BaSr3Mg2As4 (Cm)

BaSr3Mg2As4 was derived from Ba2MgAs2 (Cmc21) by replacing 75% of the Ba by Sr in an ordered pattern.

Our DFT code relaxed the cell in r2SCAN, with our DFT code's soft PAW datasets, plane waves to 500 eV, Gaussian smearing of 0.02 eV. That geometry also served for the hybrid HSE06 (VASP) and mBJ (VASP). A copy was also relaxed with PBEsol (our DFT code).

Computing times, on virtual CPUs of a shared AMD EPYC server
Method | k-points | One run
r2SCAN (our DFT code) | 6×3×6 | 2.3 min on 1 CPU
PBEsol (our DFT code) | 6×3×6 | 76 s on 1 CPU
mBJ (VASP) | 6×3×6 | not given
HSE06 (VASP) | 3×2×3 | not given
One run is the wall time to compute the 10-atom cell from scratch, at fixed geometry with those k-points, plus any analysis of its bands, orbitals and charges, which differs between methods.

The crystal is monoclinic, Cm (No. 8), with a = 16.712 Å, b = 4.467 Å, c = 8.011 Å, β = 90.7°. Its sites are Mg 2a (0.5962, 0, 0.354), 2a (0.4055, 0, 0.858); As 2a (0.8257, 0, 0.782), 2a (0.1732, 0, 0.279), 2a (0.5608, 0, 0.707), 2a (0.4427, 0, 0.191); Ba 2a (0.9562, 0, 0.500); Sr 2a (0.0413, 0, 0.003), 2a (0.7957, 0, 0.158), 2a (0.2027, 0, 0.664).

Property | Method and value
Band gap (eV) | r2SCAN gives 1.49, HSE06 gives 1.69, PBEsol gives 1.04, mBJ gives 1.66
Formation energy (eV/atom) | r2SCAN gives −1.263, PBEsol gives −1.058
Volume per atom (Å³) | r2SCAN gives 29.90, PBEsol gives 29.00
Mean static permittivity | r2SCAN gives 14.6
Harmonic-mean hole mass (m_e) | r2SCAN gives 0.48, PBEsol gives 0.38
Mean electronic permittivity | r2SCAN gives 7.61

In r2SCAN the gap is direct; the valence edge is mainly As p.

At 0 K, r2SCAN finds no imaginary vibration at the zone centre. Its r2SCAN energy of mixing from Ba2MgAs2 and Sr2MgAs2 in the Cmc21 structure is +18 meV/atom.